Relaxed structures from a DFT study of interstitial H in GeO2 (P42/mnm)

They can include metastable forms and reference structures, such as a clean host or a free molecule. Learned potentials proposed many of the starting structures, and made any amorphous part.

A periodic cell (Ge32HO64, charge +1), relaxed in r2SCAN:
97
Lattice="0 8.8233 -5.7402 8.8233 0 -5.7402 -8.8233 0 -5.7402" pbc="T T T"
O 0.876 7.974 -15.797
O 1.346 5.764 -14.353
O -1.342 7.466 -14.355
Ge 0.005 8.822 -14.35
O 0.888 3.576 -12.913
O -0.866 5.265 -12.918
Ge -2.205 6.631 -12.913
Ge 2.216 6.624 -12.922
O -3.555 7.979 -12.918
O 0.869 7.972 -12.92
O 5.274 7.963 -12.917
O 1.177 1.468 -11.48
H 0.371 2.072 -11.481
O -1.228 2.986 -11.481
Ge -4.401 4.412 -11.48
Ge 0.012 4.482 -11.481
O 5.745 5.749 -11.481
O -3.062 5.774 -11.481
O 1.352 5.783 -11.481
O -5.751 7.469 -11.48
O -1.338 7.477 -11.481
O 3.074 7.471 -11.481
Ge -4.41 8.822 -11.481
Ge 4.414 8.817 -11.481
O -0.872 0.819 -10.056
O -3.517 3.563 -10.058
Ge -2.206 2.194 -10.04
Ge 2.259 2.257 -9.991
O 0.888 3.577 -10.048
O 5.272 3.55 -10.043
O -5.262 5.264 -10.049
O -0.866 5.265 -10.043
O 3.547 5.256 -10.043
Ge -6.606 6.604 -10.048
Ge -2.205 6.631 -10.049
Ge 2.216 6.624 -10.04
Ge 6.595 6.593 -10.032
O -3.555 7.979 -10.044
O 0.869 7.973 -10.041
O 5.274 7.963 -10.044
Ge 4.406 0 -8.609
O -3.077 1.35 -8.606
O 1.346 1.367 -8.618
O 5.747 1.35 -8.615
O -1.331 3.046 -8.617
O -5.727 3.072 -8.645
O 3.096 3.072 -8.577
Ge -4.392 4.418 -8.618
Ge 0.003 4.411 -8.605
Ge 4.431 4.418 -8.603
O -3.07 5.761 -8.623
O 1.346 5.765 -8.608
O 5.754 5.761 -8.598
O -5.753 7.474 -8.617
O -1.342 7.466 -8.606
O 3.071 7.473 -8.605
Ge 0.005 8.822 -8.611
O -5.313 0.853 -7.159
O -0.858 0.854 -7.178
O 3.55 0.854 -7.175
Ge -2.202 2.201 -7.175
Ge 2.205 2.204 -7.164
Ge 6.617 2.194 -7.18
Ge -6.563 2.258 -7.23
O -3.552 3.55 -7.179
O 0.865 3.555 -7.173
O 5.306 3.563 -7.163
O -5.277 5.256 -7.179
O -0.869 5.258 -7.178
O 3.562 5.264 -7.172
Ge -2.228 6.593 -7.189
Ge 2.218 6.604 -7.173
O 0.876 7.974 -7.164
Ge 0.004 0 -5.741
O 1.345 1.348 -5.74
O -3.074 1.35 -5.741
O 5.762 1.353 -5.74
O -5.758 3.044 -5.74
O -1.345 3.057 -5.741
O 3.075 3.059 -5.741
Ge -4.405 4.415 -5.741
Ge -0.003 4.407 -5.74
O 1.34 5.763 -5.74
O -1.377 7.416 -5.741
Ge -0.078 8.684 -5.74
O -5.313 0.854 -4.322
O -0.858 0.854 -4.303
O 3.55 0.854 -4.307
Ge -2.202 2.201 -4.306
Ge 2.205 2.204 -4.318
O 0.865 3.555 -4.307
O -0.869 5.258 -4.303
Ge 4.406 0 -2.872
O 1.346 1.367 -2.863
O -1.331 3.046 -2.864
Ge 0.002 4.411 -2.875
O -0.871 0.82 -1.425

A periodic cell (Ge78HO156, charge +1), relaxed in r2SCAN:
235
Lattice="0 13.235 2.8701 -13.235 0 2.8701 8.8233 4.4117 11.4803" pbc="T T T"
O -0.869 0.822 1.419
O -5.271 0.858 1.435
Ge -2.211 2.197 1.44
O -0.867 5.267 1.438
O -3.063 1.344 2.869
O -7.489 1.353 2.869
O 1.345 1.367 2.86
O -1.332 3.05 2.861
O -10.171 3.051 2.87
O -5.758 3.063 2.866
Ge -8.808 4.427 2.869
Ge -4.408 4.41 2.868
Ge 0.001 4.415 2.875
O -7.471 5.763 2.869
O -3.065 5.758 2.866
O 1.347 5.762 2.869
O -5.76 7.472 2.869
O -1.351 7.472 2.867
Ge -4.425 8.816 2.871
Ge -0.006 8.817 2.87
O -3.085 10.153 2.87
O -1.387 11.824 2.87
Ge -0.086 13.086 2.87
O -9.726 0.856 4.287
Ge -6.618 2.205 4.303
Ge -2.205 2.205 4.306
Ge 2.2 2.205 4.323
O -12.352 3.575 4.299
O -7.97 3.554 4.304
O -3.55 3.551 4.301
O 0.861 3.556 4.305
O -9.686 5.264 4.304
O -5.27 5.266 4.303
O -0.861 5.266 4.303
Ge -11.021 6.629 4.311
Ge -6.612 6.618 4.306
Ge -2.21 6.616 4.303
Ge 2.206 6.617 4.309
O -7.961 7.963 4.306
O -3.559 7.962 4.306
O 0.858 7.964 4.304
O -9.678 9.675 4.307
O -5.277 9.678 4.309
O -0.867 9.674 4.305
Ge -6.62 11.028 4.308
Ge -2.239 10.993 4.321
O -3.556 12.371 4.305
O 0.871 12.38 4.293
Ge -10.974 2.261 4.361
O -5.762 3.062 5.737
O -1.346 3.062 5.738
O 3.063 3.065 5.746
Ge -8.804 4.432 5.747
Ge -4.411 4.409 5.739
Ge -0.001 4.413 5.742
O -7.47 5.764 5.741
O -3.065 5.756 5.737
O 1.347 5.759 5.742
O -10.166 7.476 5.744
O -5.76 7.472 5.743
O -1.349 7.473 5.736
O 3.066 7.475 5.743
Ge -8.816 8.819 5.743
Ge -4.422 8.814 5.743
Ge -0.002 8.819 5.74
O -11.895 10.172 5.74
O -7.482 10.177 5.743
O 1.345 10.171 5.735
O -10.169 11.884 5.74
O -5.768 11.891 5.742
O -1.349 11.876 5.731
Ge -8.821 13.231 5.74
Ge -4.415 13.232 5.742
Ge -0.001 13.231 5.739
O -10.148 3.08 5.774
O -3.076 10.161 5.754
Ge -6.621 2.205 7.173
Ge -2.206 2.205 7.175
O -7.958 3.56 7.179
O -3.555 3.55 7.174
O 0.857 3.554 7.176
O 5.271 3.553 7.179
O -9.676 5.277 7.178
O -5.27 5.266 7.176
O -0.861 5.27 7.175
O 3.555 5.27 7.179
Ge -6.612 6.616 7.182
Ge -2.208 6.617 7.168
Ge 2.207 6.617 7.178
O -7.959 7.963 7.179
O -3.557 7.961 7.177
O 0.86 7.965 7.175
O -9.677 9.676 7.176
O -5.276 9.679 7.177
O -0.859 9.681 7.173
O 3.555 9.68 7.175
Ge -11.018 11.013 7.174
Ge -6.619 11.029 7.179
Ge -2.204 11.03 7.178
Ge 2.207 11.025 7.171
O -7.974 12.385 7.177
O -3.555 12.375 7.174
O 0.862 12.382 7.168
O -5.274 14.093 7.174
O -0.856 14.092 7.168
O -5.758 3.062 8.61
O -1.349 3.064 8.612
O 3.062 3.065 8.615
Ge -8.821 4.413 8.614
Ge -4.413 4.407 8.609
Ge -0.002 4.411 8.609
Ge 4.408 4.409 8.612
O -7.472 5.759 8.615
O -3.068 5.757 8.605
O 1.346 5.76 8.613
O 5.761 5.755 8.614
O -5.754 7.473 8.616
O -1.349 7.475 8.605
O 3.071 7.473 8.614
Ge -8.819 8.819 8.614
Ge -4.412 8.825 8.609
Ge 0 8.824 8.607
Ge 4.415 8.821 8.611
O -7.479 10.173 8.611
O -3.065 10.171 8.61
O 1.347 10.172 8.606
O -10.175 11.889 8.605
O -5.763 11.89 8.61
O -1.348 11.889 8.609
O 3.064 11.888 8.604
Ge -8.832 13.236 8.611
Ge -4.412 13.236 8.61
Ge -0.002 13.233 8.61
Ge 4.408 13.237 8.61
O -7.492 14.587 8.604
O -3.063 14.581 8.608
O 1.343 14.583 8.615
O 0.853 3.556 10.047
O -0.867 5.269 10.047
Ge -6.614 6.616 10.049
Ge -2.212 6.615 10.027
Ge 2.203 6.617 10.046
Ge 6.613 6.609 10.043
O -3.55 7.967 10.046
O 0.865 7.972 10.042
O -5.273 9.68 10.047
O -0.854 9.688 10.042
O 3.555 9.679 10.044
Ge -6.62 11.032 10.045
Ge -2.207 11.031 10.044
Ge 2.207 11.032 10.038
O -7.97 12.379 10.044
O -3.555 12.377 10.045
O 0.859 12.377 10.043
O 5.262 12.377 10.044
O -9.691 14.094 10.042
O -5.274 14.094 10.043
O -0.86 14.093 10.044
O 3.545 14.092 10.043
O -3.551 3.557 10.052
O -5.267 5.266 10.051
O 3.553 5.27 10.05
O -7.957 7.964 10.051
O 5.291 7.968 10.055
Ge 2.203 15.443 10.051
O -1.325 7.491 11.446
Ge -4.414 4.406 11.481
Ge -0.009 4.41 11.478
Ge 4.404 4.405 11.482
O -3.067 5.777 11.49
O 1.333 5.763 11.485
O 5.762 5.761 11.482
O 7.58 7.409 11.481
O -5.742 7.461 11.492
O 3.065 7.473 11.481
Ge -4.409 8.827 11.475
Ge 0.019 8.843 11.473
Ge 4.41 8.824 11.479
O -7.476 10.171 11.48
O -3.064 10.174 11.483
O 1.354 10.175 11.479
O 5.76 10.169 11.478
O -5.761 11.888 11.48
O -1.344 11.889 11.477
O 3.063 11.884 11.477
Ge -4.414 13.237 11.479
Ge 0.002 13.238 11.479
Ge 4.397 13.231 11.477
O -7.48 14.584 11.478
O -3.066 14.584 11.481
O 1.344 14.585 11.483
O 5.746 14.573 11.466
O -5.28 5.234 12.932
O -0.902 5.267 12.933
Ge 2.205 6.617 12.915
Ge -2.151 6.672 12.86
O -3.528 7.986 12.921
O 0.853 7.965 12.915
O 5.289 7.967 12.906
O -5.278 9.68 12.912
O -0.863 9.676 12.916
O 3.555 9.678 12.915
Ge -6.629 11.039 12.913
Ge -2.199 11.043 12.91
Ge 2.21 11.032 12.914
Ge 6.605 11.037 12.914
O -3.552 12.379 12.914
O 0.86 12.376 12.914
O 5.261 12.377 12.912
O -5.273 14.092 12.915
O -0.859 14.092 12.917
O 3.545 14.091 12.915
O 7.955 14.085 12.913
Ge -6.618 15.441 12.911
Ge -2.205 15.438 12.915
Ge 2.201 15.442 12.918
Ge 6.584 15.405 12.899
O 5.268 16.783 12.919
O -5.757 11.882 14.349
Ge -4.412 13.235 14.349
Ge 0.005 13.234 14.35
O -3.228 5.871 14.351
H -4.024 6.476 14.35
Ge -4.403 8.895 14.35
O -3.058 10.191 14.351
O -1.341 11.888 14.351
O -3.067 14.584 14.354
O 1.343 14.585 14.354
O -5.761 16.286 14.359
O -1.352 16.3 14.354
O 3.057 16.299 14.354
O -3.552 12.378 15.786
Ge -2.195 15.425 15.786
O -3.541 16.792 15.798
O 0.849 16.796 15.784

A periodic cell (Ge32HO64, charge +1), relaxed in HSE06:
97
Lattice="0 8.8233 -5.7402 8.8233 0 -5.7402 -8.8233 0 -5.7402" pbc="T T T"
O 0.866 7.974 -15.798
O -1.349 7.46 -14.354
O 0.885 3.578 -12.914
O -0.859 5.261 -12.916
Ge -2.205 6.632 -12.91
Ge 2.216 6.624 -12.922
O -3.562 7.985 -12.917
O 0.864 7.978 -12.921
O 5.269 7.967 -12.916
O 1.184 1.462 -11.48
H 0.39 2.063 -11.481
O -1.24 2.987 -11.481
Ge -4.4 4.412 -11.481
Ge 0.013 4.481 -11.481
O -3.058 5.779 -11.48
O 1.355 5.786 -11.48
O 5.749 5.754 -11.481
O -5.757 7.466 -11.481
O -1.342 7.475 -11.481
O 3.068 7.466 -11.481
Ge 4.411 8.817 -11.48
O -0.867 0.814 -10.058
O -3.524 3.568 -10.057
Ge -2.205 6.632 -10.051
Ge -2.208 2.195 -10.04
Ge 2.266 2.261 -9.99
O 0.885 3.578 -10.047
O 5.267 3.556 -10.042
O -5.256 5.259 -10.049
O -0.859 5.261 -10.045
O 3.552 5.253 -10.043
Ge -6.605 6.603 -10.048
Ge 2.216 6.624 -10.038
Ge 6.594 6.591 -10.031
O -3.562 7.985 -10.044
O 0.864 7.978 -10.04
O 5.27 7.967 -10.046
Ge 0.004 -0.001 -8.61
Ge 4.407 -0.001 -8.607
O -3.072 1.355 -8.607
O 1.356 1.375 -8.618
O 5.751 1.354 -8.614
O -1.336 3.041 -8.617
O -5.733 3.067 -8.646
O 3.09 3.067 -8.576
Ge -4.391 4.419 -8.618
Ge 0.002 4.411 -8.606
Ge 4.432 4.419 -8.604
O -7.473 5.769 -8.614
O -3.065 5.766 -8.624
O 1.35 5.768 -8.607
O 5.758 5.766 -8.597
O -5.758 7.47 -8.617
O -1.349 7.461 -8.608
O 3.066 7.47 -8.604
O -0.854 0.849 -7.179
O 3.554 0.849 -7.176
O -5.307 0.853 -7.161
Ge -2.203 2.202 -7.175
Ge 2.205 2.204 -7.157
Ge 6.616 2.195 -7.182
Ge -6.558 2.261 -7.232
O -3.556 3.557 -7.179
O 0.86 3.56 -7.175
O 5.3 3.567 -7.164
O -5.271 5.252 -7.178
O -0.865 5.253 -7.178
O 3.567 5.26 -7.172
Ge -2.229 6.591 -7.191
Ge 2.218 6.603 -7.174
O 0.866 7.974 -7.163
Ge -4.41 0.001 -5.74
Ge 0.003 0.001 -5.74
O -3.069 1.355 -5.74
O 1.347 1.351 -5.741
O 5.767 1.358 -5.741
O -5.762 3.04 -5.741
O -1.35 3.051 -5.74
O 3.073 3.057 -5.74
Ge -4.402 4.418 -5.74
Ge -0.003 4.405 -5.74
O 1.347 5.766 -5.741
O -1.382 7.41 -5.741
Ge -0.088 8.67 -5.74
O -0.854 0.85 -4.302
O 3.554 0.85 -4.306
O -5.307 0.853 -4.32
Ge -2.202 2.202 -4.305
Ge 2.205 2.204 -4.324
O 0.861 3.56 -4.306
O -0.865 5.253 -4.303
Ge 0.004 -0.001 -2.871
Ge 4.407 0 -2.874
O 1.356 1.375 -2.862
O -1.336 3.042 -2.864
Ge 0.002 4.411 -2.875
O -0.866 0.814 -1.423

A periodic cell (Ge32HO64, net moment 1 μB), relaxed in HSE06:
97
Lattice="0 8.8233 -5.7402 8.8233 0 -5.7402 -8.8233 0 -5.7402" pbc="T T T"
O 0.864 7.967 -15.799
O -1.346 7.463 -14.353
O 0.89 3.577 -12.917
O -0.86 5.265 -12.916
Ge -2.204 6.632 -12.911
Ge 2.215 6.625 -12.922
O -3.559 7.982 -12.916
O 0.866 7.976 -12.921
O 5.272 7.964 -12.915
O 1.182 1.452 -11.481
H 0.405 2.051 -11.481
O -1.243 2.995 -11.481
Ge -4.399 4.412 -11.481
Ge 0.013 4.48 -11.481
O -3.061 5.779 -11.481
O 1.351 5.783 -11.481
O 5.749 5.754 -11.481
O -5.754 7.469 -11.481
O -1.341 7.477 -11.481
O 3.07 7.469 -11.481
Ge 4.41 8.817 -11.481
O -0.874 0.813 -10.055
O -3.523 3.566 -10.057
Ge -6.606 6.604 -10.05
Ge -2.208 2.195 -10.043
Ge 2.269 2.263 -9.987
O 0.889 3.577 -10.044
O 5.272 3.557 -10.042
O -5.259 5.262 -10.05
O -0.86 5.265 -10.045
O 3.55 5.257 -10.042
Ge -2.204 6.632 -10.05
Ge 2.215 6.625 -10.039
Ge 6.594 6.59 -10.026
O -3.559 7.982 -10.045
O 0.866 7.976 -10.04
O 5.272 7.964 -10.046
Ge 0.004 0.001 -8.611
Ge 4.408 -0.001 -8.607
O -3.074 1.354 -8.608
O 1.355 1.371 -8.616
O 5.749 1.354 -8.613
O -1.335 3.044 -8.617
O -5.729 3.07 -8.646
O 3.094 3.071 -8.575
Ge -4.391 4.42 -8.618
Ge 0.002 4.411 -8.606
Ge 4.432 4.42 -8.603
O -7.475 5.768 -8.615
O -3.07 5.763 -8.624
O 1.349 5.767 -8.607
O 5.754 5.763 -8.597
O -5.756 7.472 -8.618
O -1.345 7.463 -8.608
O 3.068 7.472 -8.603
O -5.307 0.858 -7.162
O -0.857 0.852 -7.178
O 3.551 0.85 -7.176
Ge -2.203 2.202 -7.174
Ge 2.204 2.203 -7.158
Ge 6.616 2.195 -7.178
Ge -6.555 2.263 -7.234
O -3.552 3.557 -7.179
O 0.864 3.557 -7.174
O 5.301 3.566 -7.164
O -5.273 5.257 -7.179
O -0.868 5.255 -7.177
O 3.565 5.262 -7.171
Ge -2.23 6.59 -7.195
Ge 2.217 6.604 -7.171
O 0.864 7.967 -7.163
Ge -4.41 0.003 -5.74
Ge 0.001 0.001 -5.74
O 1.344 1.349 -5.741
O -3.072 1.355 -5.74
O 5.762 1.354 -5.741
O -5.759 3.046 -5.741
O -1.347 3.054 -5.74
O 3.074 3.056 -5.74
Ge -4.401 4.42 -5.74
Ge -0.002 4.404 -5.741
O 1.344 5.761 -5.741
O -1.381 7.412 -5.74
Ge -0.089 8.669 -5.741
O -5.307 0.858 -4.319
O -0.857 0.852 -4.302
O 3.551 0.85 -4.306
Ge -2.203 2.202 -4.306
Ge 2.204 2.203 -4.323
O 0.864 3.558 -4.307
O -0.868 5.255 -4.304
Ge 0.004 0.001 -2.871
Ge 4.408 -0.001 -2.874
O 1.354 1.371 -2.865
O -1.335 3.044 -2.864
Ge 0.002 4.411 -2.876
O -0.874 0.813 -1.426

A periodic cell (Ge32HO64, charge +1), relaxed in DD-RSH-CAM:
97
Lattice="0 8.8233 -5.7402 8.8233 0 -5.7402 -8.8233 0 -5.7402" pbc="T T T"
O 0.849 7.965 -15.8
O -1.356 7.459 -14.352
O 0.882 3.576 -12.915
O -0.849 5.261 -12.916
Ge -2.204 6.632 -12.911
Ge 2.213 6.625 -12.923
O -3.568 7.988 -12.916
O 0.858 7.981 -12.922
O 5.264 7.967 -12.916
O 1.205 1.452 -11.48
H 0.439 2.038 -11.48
O -1.264 3.002 -11.48
Ge -4.401 4.411 -11.48
Ge 0.016 4.479 -11.481
O -3.052 5.783 -11.481
O 1.356 5.785 -11.481
O 5.755 5.757 -11.48
O -5.763 7.468 -11.48
O -1.348 7.474 -11.481
O 3.06 7.465 -11.481
Ge 4.41 8.815 -11.481
O -0.864 0.811 -10.059
O -3.534 3.568 -10.056
O -5.252 5.259 -10.05
Ge -2.204 6.632 -10.051
Ge -2.208 2.199 -10.044
Ge 2.271 2.263 -9.983
O 0.882 3.576 -10.047
O 5.264 3.562 -10.042
O -0.849 5.262 -10.046
O 3.558 5.255 -10.044
Ge -6.606 6.604 -10.05
Ge 2.213 6.625 -10.039
Ge 6.592 6.589 -10.026
O -3.568 7.988 -10.045
O 0.857 7.981 -10.039
O 5.264 7.966 -10.045
Ge 0.002 0 -8.613
Ge 4.407 0.001 -8.607
O -3.066 1.357 -8.61
O 1.363 1.374 -8.619
O 5.758 1.357 -8.611
O -1.344 3.041 -8.618
O -5.735 3.071 -8.643
O 3.088 3.071 -8.578
Ge -4.392 4.422 -8.618
Ge 0.004 4.409 -8.606
Ge 4.432 4.422 -8.603
O -7.467 5.769 -8.615
O -3.063 5.766 -8.624
O 1.357 5.77 -8.606
O 5.76 5.766 -8.597
O -5.763 7.469 -8.618
O -1.356 7.459 -8.609
O 3.06 7.469 -8.604
O -0.849 0.848 -7.18
O 3.559 0.846 -7.174
O -5.297 0.861 -7.163
Ge -2.203 2.201 -7.176
Ge 2.205 2.204 -7.164
Ge 6.615 2.199 -7.176
Ge -6.552 2.264 -7.238
O -3.559 3.562 -7.179
O 0.856 3.561 -7.173
O 5.289 3.568 -7.165
O -5.265 5.255 -7.178
O -0.861 5.251 -7.179
O 3.572 5.259 -7.171
Ge -2.231 6.589 -7.195
Ge 2.218 6.603 -7.171
O 0.85 7.966 -7.161
Ge -4.412 0.006 -5.741
Ge 0.003 0.003 -5.741
O -3.064 1.357 -5.741
O 1.355 1.357 -5.74
O 5.769 1.359 -5.74
O -5.769 3.04 -5.74
O -1.354 3.049 -5.741
O 3.063 3.05 -5.741
Ge -4.399 4.422 -5.741
Ge -0.004 4.404 -5.741
O 1.353 5.764 -5.74
O -1.388 7.409 -5.741
Ge -0.101 8.66 -5.74
O -0.849 0.848 -4.301
O 3.559 0.846 -4.307
O -5.297 0.861 -4.318
Ge -2.203 2.201 -4.306
Ge 2.205 2.204 -4.318
O 0.856 3.561 -4.308
O -0.861 5.251 -4.303
Ge 0.002 0 -2.868
Ge 4.407 0 -2.874
O 1.363 1.375 -2.861
O -1.344 3.041 -2.863
Ge 0.003 4.409 -2.875
O -0.864 0.811 -1.422

A periodic cell (Ge32HO64, net moment 1 μB), relaxed in DD-RSH-CAM:
97
Lattice="0 8.8233 -5.7402 8.8233 0 -5.7402 -8.8233 0 -5.7402" pbc="T T T"
O 0.853 7.965 -15.799
O -1.352 7.461 -14.352
O 0.886 3.577 -12.918
O -0.853 5.264 -12.915
Ge -2.204 6.632 -12.911
Ge 2.214 6.625 -12.922
O -3.565 7.985 -12.916
O 0.86 7.978 -12.921
O 5.267 7.965 -12.915
O 1.191 1.449 -11.481
H 0.429 2.037 -11.481
O -1.254 2.998 -11.481
Ge -4.399 4.412 -11.481
Ge 0.016 4.479 -11.481
O -3.056 5.781 -11.481
O 1.355 5.783 -11.481
O 5.754 5.757 -11.481
O -5.76 7.47 -11.481
O -1.346 7.475 -11.481
O 3.064 7.467 -11.481
Ge 4.409 8.817 -11.481
O -0.87 0.811 -10.056
O -3.53 3.567 -10.056
Ge -6.607 6.604 -10.051
Ge -2.204 6.632 -10.05
Ge -2.208 2.197 -10.044
Ge 2.271 2.265 -9.985
O 0.886 3.577 -10.043
O 5.267 3.561 -10.042
O -5.254 5.261 -10.05
O -0.853 5.264 -10.046
O 3.556 5.257 -10.043
Ge 2.214 6.625 -10.039
Ge 6.593 6.589 -10.024
O -3.565 7.984 -10.045
O 0.861 7.978 -10.04
O 5.267 7.965 -10.047
Ge 0.003 0.001 -8.611
Ge 4.409 -0.001 -8.607
O -3.068 1.356 -8.609
O 1.361 1.374 -8.616
O 5.755 1.356 -8.612
O -1.341 3.043 -8.617
O -5.734 3.07 -8.646
O 3.089 3.07 -8.575
Ge -4.392 4.421 -8.617
Ge 0.002 4.411 -8.605
Ge 4.431 4.421 -8.604
O -7.469 5.769 -8.615
O -3.066 5.764 -8.625
O 1.354 5.769 -8.607
O 5.757 5.764 -8.596
O -5.761 7.471 -8.618
O -1.352 7.461 -8.609
O 3.062 7.471 -8.603
O -0.853 0.85 -7.179
O 3.556 0.848 -7.176
O -5.3 0.861 -7.164
Ge -2.203 2.202 -7.174
Ge 2.205 2.203 -7.157
Ge 6.616 2.197 -7.177
Ge -6.552 2.265 -7.236
O -3.556 3.561 -7.179
O 0.859 3.559 -7.175
O 5.293 3.567 -7.165
O -5.268 5.257 -7.179
O -0.863 5.253 -7.176
O 3.57 5.261 -7.171
Ge -2.231 6.589 -7.197
Ge 2.216 6.604 -7.17
O 0.853 7.965 -7.163
Ge -4.411 0.005 -5.74
Ge 0.001 0.002 -5.74
O -3.067 1.357 -5.741
O 1.349 1.352 -5.741
O 5.766 1.355 -5.74
O -5.765 3.045 -5.741
O -1.351 3.052 -5.74
O 3.069 3.054 -5.74
Ge -4.399 4.422 -5.74
Ge -0.001 4.402 -5.741
O 1.35 5.761 -5.741
O -1.387 7.41 -5.74
Ge -0.097 8.664 -5.741
O -0.853 0.85 -4.302
O 3.556 0.848 -4.305
O -5.3 0.861 -4.317
Ge -2.203 2.202 -4.307
Ge 2.205 2.203 -4.324
O 0.859 3.559 -4.306
O -0.863 5.253 -4.305
Ge 0.003 0.001 -2.871
Ge 4.409 -0.001 -2.875
O 1.361 1.374 -2.865
O -1.341 3.043 -2.864
Ge 0.002 4.411 -2.876
O -0.87 0.811 -1.425
